Triclinic Ba4Si2N4Br2ICl from first principles

Ba4Si2N4Br2ICl was derived from Ba2CN2BrI (Cm) by replacing 50% of the I by Cl in an ordered pattern, then replacing C by Si.

How was it computed?
Structure relaxed by HSE06 in the program VASP. Relaxed separately: r2SCAN (VASP) and the machine-learned potential MACE-MPA-0.

Computing times, on virtual CPUs of a shared Intel Xeon server
Method | k-points | One run
HSE06 (VASP) | 3×2×2 | 7.1 min on 16 CPUs
r2SCAN (VASP) | 5×4×3 | 4.8 min on 8 CPUs
TASK (VASP) | 5×4×3 | 8.2 min on 4 CPUs
B3LYP (VASP) | 3×2×2 | 4.6 min on 16 CPUs
HSE06+BSE (VASP) | 5×3×3 | 68 min on 16 CPUs
MACE-MPA-0 | n/a | under 1 s on 1 CPU
One run is the wall time to compute the 14-atom cell from scratch, at fixed geometry with those k-points, plus any analysis of its bands, orbitals and charges, which differs between methods. Semilocal runs correct the energies, forces and stresses of HSE06 (VASP) for a coarse k-mesh, and a single run's time leaves them out. The time of a method with +BSE in its name includes its semilocal bands and screening, but not the run whose gap it borrows.

Spin-orbit coupling is left out of the properties listed below, though the crystal holds I. The formation energy's elemental references include the Br2 molecule and the I2 molecule. The HSE06 k-mesh is coarse, which can put its gap about 0.05 eV off.

Where are the atoms?
The crystal is triclinic, P1 (No. 1), with a = 6.072 Å, b = 8.861 Å, c = 9.026 Å, α = 118.9°, β = 91.4°, γ = 108.0°. Its sites are Si (0.645, 0.261, 0.161), (0.077, 0.764, 0.245); N (0.407, 0.296, 0.135), (0.881, 0.797, 0.154), (0.847, 0.225, 0.242), (0.315, 0.728, 0.268); Br (0.889, 0.752, 0.511), (0.315, 0.234, 0.548); Cl (0.413, 0.780, 0.845); I (0.837, 0.262, 0.864); Ba (0.014, 0.981, 0.985), (0.457, 0.514, 0.985), (0.269, 0.519, 0.419), (0.715, 0.035, 0.406).

What is known of its stability?
At 0 K, MACE-MPA-0 finds it unstable, with imaginary vibration in a supercell of 56 atoms (down to 28i cm⁻¹).

What does the calculation predict?
Band gap (eV): HSE06 gives 3.76, r2SCAN gives 3.05
Formation energy (eV/atom): HSE06 gives −1.358, r2SCAN gives −1.510, MACE-MPA-0 gives −1.316
Volume per atom (Å³): HSE06 gives 28.26, r2SCAN gives 28.43, MACE-MPA-0 gives 28.77
Bulk modulus (GPa): MACE-MPA-0 gives 33
Harmonic-mean electron mass (m_e): r2SCAN gives 0.470

Excitons were added by the Bethe-Salpeter equation (HSE06+BSE, in VASP), on r2SCAN bands moved rigidly to the gap of HSE06. In tests, such excitons' binding energies lay 10 to 90% above those of published calculations. The ions are held still. In a polar crystal their screening weakens the real binding, at times severalfold if it is well under 1 eV. In HSE06+BSE, the lowest direct exciton's binding energy is 1.28 eV. The binding energy counts from the smallest direct gap, and that exciton is dark or weak.